Relaxed structures: IrAl3

The amount of As in IrAl3 was varied, by putting it in place of one Ir atom in cells of 72, 32 and 16 atoms. In each cell the atoms and the lattice relaxed.

IrAl3 (P63/mmc), relaxed in optB86b-vdW (VASP):
{"group": "P6_3/mmc", "cell": {"a": 4.284, "c": 7.773}, "sites": [["Al", "2b", 0, 0, 0.25], ["Al", "4f", "1/3", "2/3", 0.579], ["Ir", "2c", "1/3", "2/3", 0.25]]}

As substituting for Ir in IrAl3 (P63/mmc), 5.56% As, relaxed in r2SCAN (our DFT code):
{"group": "R3m", "cell": {"a": 12.786, "c": 23.501}, "sites": [["Al", "3a", 0, 0, 0.0686], ["Al", "3a", 0, 0, 0.1945], ["Al", "3a", 0, 0, 0.4192], ["Al", "3a", 0, 0, 0.5303], ["Al", "3a", 0, 0, 0.741], ["Al", "3a", 0, 0, 0.8444], ["Al", "9b", 0.104, 0.208, 0.9866], ["Al", "9b", 0.1079, 0.2158, 0.1338], ["Al", "9b", 0.1092, 0.5546, 0.468], ["Al", "9b", 0.1093, 0.5546, 0.1565], ["Al", "9b", 0.11, 0.555, 0.9731], ["Al", "9b", 0.1107, 0.2213, 0.6259], ["Al", "9b", 0.212, 0.424, 0.7022], ["Al", "9b", 0.2166, 0.4331, 0.5777], ["Al", "9b", 0.2192, 0.1096, 0.6915], ["Al", "9b", 0.2193, 0.1097, 0.3635], ["Al", "9b", 0.2205, 0.441, 0.9195], ["Al", "9b", 0.222, 0.4441, 0.2457], ["Al", "18c", 0.0064, 0.3483, 0.0839], ["Al", "18c", 0.0081, 0.3394, 0.8635], ["As", "3a", 0, 0, 0.9418], ["Ir", "3a", 0, 0, 0.3083], ["Ir", "3a", 0, 0, 0.6373], ["Ir", "9b", 0.2194, 0.4388, 0.1381], ["Ir", "9b", 0.2195, 0.1097, 0.8008], ["Ir", "9b", 0.2203, 0.4407, 0.8123], ["Ir", "18c", 0.0023, 0.3379, 0.6408]]}

As substituting for Ir in IrAl3 (P63/mmc), 5.56% As, relaxed in PBEsol (our DFT code):
{"group": "R3m", "cell": {"a": 12.786, "c": 23.466}, "sites": [["Al", "3a", 0, 0, 0.0691], ["Al", "3a", 0, 0, 0.1947], ["Al", "3a", 0, 0, 0.4179], ["Al", "3a", 0, 0, 0.5291], ["Al", "3a", 0, 0, 0.7408], ["Al", "3a", 0, 0, 0.8453], ["Al", "9b", 0.1048, 0.2097, 0.988], ["Al", "9b", 0.1079, 0.2159, 0.1329], ["Al", "9b", 0.1094, 0.5547, 0.1518], ["Al", "9b", 0.1097, 0.5549, 0.468], ["Al", "9b", 0.11, 0.555, 0.9721], ["Al", "9b", 0.1107, 0.2214, 0.6306], ["Al", "9b", 0.2124, 0.4247, 0.7027], ["Al", "9b", 0.2169, 0.4338, 0.5782], ["Al", "9b", 0.2185, 0.1092, 0.3634], ["Al", "9b", 0.2201, 0.4402, 0.9191], ["Al", "9b", 0.2208, 0.1104, 0.6924], ["Al", "9b", 0.2218, 0.1109, 0.5796], ["Al", "18c", 0.006, 0.3467, 0.0835], ["Al", "18c", 0.0078, 0.3396, 0.8634], ["As", "3a", 0, 0, 0.9436], ["Ir", "3a", 0, 0, 0.3078], ["Ir", "3a", 0, 0, 0.6361], ["Ir", "9b", 0.22, 0.11, 0.8012], ["Ir", "9b", 0.22, 0.4401, 0.8121], ["Ir", "9b", 0.2201, 0.4402, 0.1384], ["Ir", "18c", 0.0012, 0.3306, 0.9738]]}

As substituting for Ir in IrAl3 (P63/mmc), 5.56% As, relaxed in r2SCAN+SOC (our DFT code):
{"group": "R3m", "cell": {"a": 12.782, "c": 23.488}, "sites": [["Al", "3a", 0, 0, 0.0685], ["Al", "3a", 0, 0, 0.1944], ["Al", "3a", 0, 0, 0.4193], ["Al", "3a", 0, 0, 0.5304], ["Al", "3a", 0, 0, 0.741], ["Al", "3a", 0, 0, 0.8444], ["Al", "9b", 0.104, 0.208, 0.9866], ["Al", "9b", 0.1079, 0.2158, 0.1336], ["Al", "9b", 0.1091, 0.5545, 0.468], ["Al", "9b", 0.1092, 0.5546, 0.1568], ["Al", "9b", 0.1099, 0.555, 0.9732], ["Al", "9b", 0.1106, 0.2213, 0.6255], ["Al", "9b", 0.2118, 0.4236, 0.7022], ["Al", "9b", 0.2165, 0.433, 0.5776], ["Al", "9b", 0.219, 0.1095, 0.6915], ["Al", "9b", 0.2193, 0.1097, 0.3635], ["Al", "9b", 0.2206, 0.4412, 0.9196], ["Al", "9b", 0.2219, 0.4439, 0.2457], ["Al", "18c", 0.0066, 0.3486, 0.084], ["Al", "18c", 0.0083, 0.3396, 0.8635], ["As", "3a", 0, 0, 0.9419], ["Ir", "3a", 0, 0, 0.3084], ["Ir", "3a", 0, 0, 0.6373], ["Ir", "9b", 0.2194, 0.4388, 0.1381], ["Ir", "9b", 0.2194, 0.1097, 0.8008], ["Ir", "9b", 0.2203, 0.4407, 0.8123], ["Ir", "18c", 0.0022, 0.3379, 0.6408]]}

As substituting for Ir in IrAl3 (P63/mmc), 5.56% As, relaxed in HSE06 (our DFT code):
{"group": "R3m", "cell": {"a": 12.776, "c": 23.46}, "sites": [["Al", "3a", 0, 0, 0.069], ["Al", "3a", 0, 0, 0.1945], ["Al", "3a", 0, 0, 0.4163], ["Al", "3a", 0, 0, 0.5277], ["Al", "3a", 0, 0, 0.7401], ["Al", "3a", 0, 0, 0.8443], ["Al", "9b", 0.1049, 0.2099, 0.9869], ["Al", "9b", 0.1079, 0.2159, 0.1351], ["Al", "9b", 0.1103, 0.2206, 0.6375], ["Al", "9b", 0.1106, 0.5553, 0.1434], ["Al", "9b", 0.1107, 0.5554, 0.4701], ["Al", "9b", 0.1108, 0.5554, 0.971], ["Al", "9b", 0.2157, 0.4314, 0.7028], ["Al", "9b", 0.2167, 0.4334, 0.5792], ["Al", "9b", 0.2192, 0.1096, 0.3631], ["Al", "9b", 0.2192, 0.4384, 0.9186], ["Al", "9b", 0.2203, 0.1102, 0.5806], ["Al", "9b", 0.2204, 0.4409, 0.3605], ["Al", "18c", 0.0033, 0.3401, 0.0836], ["Al", "18c", 0.0058, 0.3385, 0.8629], ["As", "3a", 0, 0, 0.9419], ["Ir", "3a", 0, 0, 0.3078], ["Ir", "3a", 0, 0, 0.6355], ["Ir", "9b", 0.2193, 0.4387, 0.8116], ["Ir", "9b", 0.2209, 0.4417, 0.1389], ["Ir", "9b", 0.2218, 0.1109, 0.8021], ["Ir", "18c", 0.0035, 0.3359, 0.6399]]}

As substituting for Ir in IrAl3 (P63/mmc), 12.5% As, relaxed in r2SCAN (our DFT code):
32
Lattice="0.0032 0.0019 7.9271 8.5469 0.001 0.0035 4.2743 7.4013 0.0035" pbc="T T T"
Al 8.537 2.474 0.198
Al 2.218 1.183 0.503
Al 6.305 1.186 0.502
Al 8.534 5.05 0.506
Al 4.259 4.938 0.582
Al 8.535 0.135 1.723
Al 6.51 3.643 1.723
Al 10.56 3.642 1.724
Al 4.262 0.006 1.879
Ir 4.262 2.47 1.947
Ir 6.402 6.175 1.948
Ir 10.67 6.176 1.95
As 8.534 2.473 2.924
Al 4.263 4.94 3.216
Al 2.23 1.18 3.324
Al 6.292 1.178 3.325
Al 8.537 5.062 3.328
Al 4.261 2.537 4.566
Al 6.345 6.143 4.567
Al 10.727 6.142 4.569
Al 8.537 2.474 5.28
Al 4.262 0.006 5.814
Ir 2.195 1.199 5.862
Ir 6.327 1.199 5.862
Ir 4.263 4.94 5.913
Ir 8.536 5.022 5.865
Al 8.535 0.029 6.04
Al 6.418 3.696 6.04
Al 10.654 3.697 6.049
Al 4.264 2.444 7.211
Al 6.424 6.188 7.212
Al 10.648 6.191 7.214

As substituting for Ir in IrAl3 (P63/mmc), 12.5% As, relaxed in PBEsol (our DFT code):
32
Lattice="0.0003 0.0002 7.9054 8.5445 0 0.0004 4.2723 7.3997 0.0004" pbc="T T T"
Al 8.532 2.472 0.151
Al 2.223 1.18 0.504
Al 6.295 1.181 0.504
Al 8.531 5.054 0.505
Al 4.259 4.938 0.562
Al 8.531 0.122 1.7
Al 6.496 3.647 1.7
Al 10.566 3.647 1.7
Al 4.259 0.005 1.885
Ir 4.259 2.47 1.938
Ir 6.396 6.172 1.939
Ir 10.666 6.172 1.939
As 8.531 2.472 2.883
Al 4.259 4.938 3.201
Al 2.227 1.178 3.321
Al 6.291 1.178 3.321
Al 8.531 5.058 3.321
Al 4.259 2.552 4.546
Al 6.326 6.131 4.546
Al 10.737 6.131 4.546
Al 8.531 2.472 5.24
Al 4.259 0.005 5.768
Ir 2.192 1.198 5.849
Ir 6.325 1.198 5.848
Ir 8.531 5.018 5.849
Ir 4.259 4.938 5.888
Al 8.531 0.033 6.064
Al 6.419 3.691 6.064
Al 10.643 3.691 6.064
Al 4.259 2.433 7.198
Al 6.428 6.19 7.198
Al 10.634 6.191 7.198

As substituting for Ir in IrAl3 (P63/mmc), 12.5% As, relaxed in r2SCAN+SOC (our DFT code):
32
Lattice="0.0009 0.0005 7.9228 8.5449 -0.0001 0.0009 4.2724 7.4002 0.0009" pbc="T T T"
Al 8.533 2.472 0.202
Al 2.218 1.183 0.5
Al 6.302 1.184 0.5
Al 8.531 5.048 0.501
Al 4.259 4.938 0.579
Al 8.532 0.132 1.72
Al 6.506 3.641 1.72
Al 10.557 3.641 1.72
Al 4.26 0.005 1.878
Ir 4.259 2.468 1.942
Ir 6.399 6.174 1.943
Ir 10.665 6.173 1.943
As 8.531 2.471 2.922
Al 4.259 4.939 3.211
Al 2.228 1.178 3.322
Al 6.291 1.178 3.322
Al 8.532 5.059 3.323
Al 4.259 2.535 4.561
Al 6.341 6.14 4.561
Al 10.723 6.14 4.562
Al 8.533 2.472 5.279
Al 4.26 0.005 5.811
Ir 2.194 1.198 5.857
Ir 6.325 1.197 5.857
Ir 4.26 4.939 5.907
Ir 8.532 5.021 5.858
Al 8.532 0.027 6.034
Al 6.414 3.694 6.034
Al 10.65 3.695 6.037
Al 4.26 2.443 7.204
Al 6.42 6.186 7.204
Al 10.643 6.187 7.205

As substituting for Ir in IrAl3 (P63/mmc), 12.5% As, relaxed in HSE06 (our DFT code):
32
Lattice="0.0032 0.0019 7.9199 8.5324 -0.0011 0.0035 4.2652 7.3898 0.0035" pbc="T T T"
Al 8.521 2.469 0.216
Al 2.219 1.177 0.492
Al 6.289 1.18 0.493
Al 8.517 5.047 0.496
Al 4.25 4.93 0.572
Al 8.52 0.119 1.723
Al 6.486 3.642 1.723
Al 10.552 3.641 1.721
Al 4.254 0.005 1.887
Ir 4.253 2.461 1.94
Ir 6.392 6.166 1.943
Ir 10.646 6.166 1.944
As 8.517 2.467 2.923
Al 4.254 4.932 3.214
Al 2.227 1.177 3.336
Al 6.278 1.174 3.337
Al 8.521 5.053 3.339
Al 4.253 2.537 4.558
Al 6.33 6.131 4.558
Al 10.711 6.128 4.561
Al 8.524 2.47 5.277
Al 4.255 0.006 5.805
Ir 2.196 1.196 5.859
Ir 6.315 1.195 5.859
Ir 4.256 4.933 5.908
Ir 8.522 5.017 5.863
Al 8.521 0.029 6.029
Al 6.409 3.688 6.029
Al 10.635 3.689 6.042
Al 4.257 2.436 7.202
Al 6.413 6.179 7.203
Al 10.626 6.182 7.206

As substituting for Ir in IrAl3 (P63/mmc), 25% As, relaxed in r2SCAN (our DFT code):
16
Lattice="4.1586 0 0 -2.0793 3.8041 -0.0374 0 -0.1609 16.8517" pbc="T T T"
Al 2.077 1.446 0.213
As -0.003 2.859 1.212
Al 2.077 2.993 3.126
Al 2.077 0.666 4.164
Al -0.003 2.152 5.168
Al 2.077 3.706 6.48
Ir 2.077 1.281 6.727
Al -0.003 2.508 7.9
Al 2.077 1.219 9.202
Al -0.003 -0.061 10.537
Ir -0.003 2.428 10.527
Al 2.077 1.241 11.851
Al -0.003 2.561 13.026
Al -0.003 0.086 14.442
Ir 2.077 1.409 14.442
Al -0.003 2.604 15.59

As substituting for Ir in IrAl3 (P63/mmc), 25% As, relaxed in PBEsol (our DFT code):
16
Lattice="4.137 0 0 -2.0685 3.8247 -0.027 0 -0.1167 16.7482" pbc="T T T"
Al 2.066 1.397 0.249
As -0.003 2.837 1.261
Al 2.066 3.066 3.041
Al 2.066 0.727 4.1
Al -0.003 2.215 5.109
Al 2.066 3.778 6.451
Ir 2.066 1.347 6.663
Al -0.003 2.555 7.859
Al 2.066 1.245 9.142
Al -0.003 -0.055 10.48
Ir -0.003 2.432 10.466
Al 2.066 1.264 11.801
Al -0.003 2.598 12.963
Al -0.003 0.117 14.368
Ir 2.066 1.463 14.373
Al -0.003 2.633 15.536

As substituting for Ir in IrAl3 (P63/mmc), 25% As, relaxed in optB86b-vdW (VASP):
16
Lattice="4.1457 0 0 -2.0729 3.8527 -0.0179 0 -0.0765 16.8746" pbc="T T T"
Al 2.07 1.376 0.239
As -0.003 2.821 1.262
Al 2.07 3.102 3.094
Al 2.07 0.75 4.149
Al -0.003 2.254 5.158
Al -0.003 -0.006 6.538
Ir 2.07 1.406 6.731
Al -0.003 2.615 7.931
Al 2.07 1.286 9.214
Al -0.003 -0.035 10.553
Ir -0.003 2.46 10.551
Al 2.07 1.296 11.892
Al -0.003 2.645 13.058
Al -0.003 0.15 14.473
Ir 2.07 1.516 14.471
Al -0.003 2.675 15.649

As substituting for Ir in IrAl3 (P63/mmc), 25% As, relaxed in r2SCAN+SOC (our DFT code):
16
Lattice="4.1607 0 0 -2.0804 3.7991 -0.038 0 -0.1634 16.852" pbc="T T T"
Al 2.078 1.446 0.212
As -0.003 2.854 1.21
Al 2.078 2.997 3.129
Al 2.078 0.668 4.165
Al -0.003 2.15 5.17
Al 2.078 3.701 6.484
Ir 2.078 1.276 6.729
Al -0.003 2.501 7.9
Al 2.078 1.217 9.202
Al -0.003 -0.062 10.534
Ir -0.003 2.425 10.527
Al 2.078 1.236 11.848
Al -0.003 2.552 13.025
Al -0.003 0.081 14.442
Ir 2.078 1.401 14.439
Al -0.003 2.596 15.588

As substituting for Ir in IrAl3 (P63/mmc), 25% As, relaxed in HSE06 (our DFT code):
16
Lattice="4.1393 0 0 -2.0697 3.8188 -0.0307 0 -0.1325 16.8019" pbc="T T T"
Al 2.067 1.422 0.221
As -0.003 2.852 1.218
Al 2.067 3.008 3.075
Al 2.067 0.692 4.139
Al -0.003 2.198 5.166
Al 2.067 3.76 6.495
Ir 2.067 1.334 6.697
Al -0.003 2.542 7.894
Al 2.067 1.244 9.169
Al -0.003 -0.061 10.505
Ir -0.003 2.424 10.504
Al 2.067 1.256 11.825
Al -0.003 2.578 12.99
Al -0.003 0.112 14.407
Ir 2.067 1.453 14.404
Al -0.003 2.629 15.552
